Relaxed structures: BaSe

A uniaxial stress strained BaSe along [111]. Positive strain is tensile. The atoms and the rest of the lattice relaxed, so that the only stress is the imposed one.

BaSe (Fm-3m), relaxed in AM05 (VASP):
{"group": "Fm-3m", "cell": {"a": 6.585}, "sites": [["Ba", "4a", 0, 0, 0], ["Se", "4b", 0, 0, 0.5]]}

BaSe (Fm-3m), +1.2% uniaxial strain along [111], relaxed in PBEsol (our DFT code):
{"group": "R-3m", "cell": {"a": 4.612, "c": 11.478}, "sites": [["Ba", "3a", 0, 0, 0], ["Se", "3b", 0, 0, 0.5]]}

BaSe (Fm-3m), +2.4% uniaxial strain along [111], relaxed in PBEsol (our DFT code):
{"group": "R-3m", "cell": {"a": 4.595, "c": 11.614}, "sites": [["Ba", "3a", 0, 0, 0], ["Se", "3b", 0, 0, 0.5]]}

BaSe (Fm-3m), +3.6% uniaxial strain along [111], relaxed in PBEsol (our DFT code):
{"group": "R-3m", "cell": {"a": 4.578, "c": 11.751}, "sites": [["Ba", "3a", 0, 0, 0], ["Se", "3b", 0, 0, 0.5]]}

BaSe (Fm-3m), +3.6% uniaxial strain along [111], relaxed in AM05 (VASP):
{"group": "R-3m", "cell": {"a": 4.606, "c": 11.815}, "sites": [["Ba", "3a", 0, 0, 0], ["Se", "3b", 0, 0, 0.5]]}

BaSe (Fm-3m), +3.6% uniaxial strain along [111], relaxed in r2SCAN (our DFT code):
{"group": "R-3m", "cell": {"a": 4.65, "c": 11.927}, "sites": [["Ba", "3a", 0, 0, 0], ["Se", "3b", 0, 0, 0.5]]}

BaSe (Fm-3m), +3.6% uniaxial strain along [111], other dimensions held, relaxed in PBEsol (our DFT code):
{"group": "R-3m", "cell": {"a": 4.63, "c": 11.751}, "sites": [["Ba", "3a", 0, 0, 0], ["Se", "3b", 0, 0, 0.5]]}
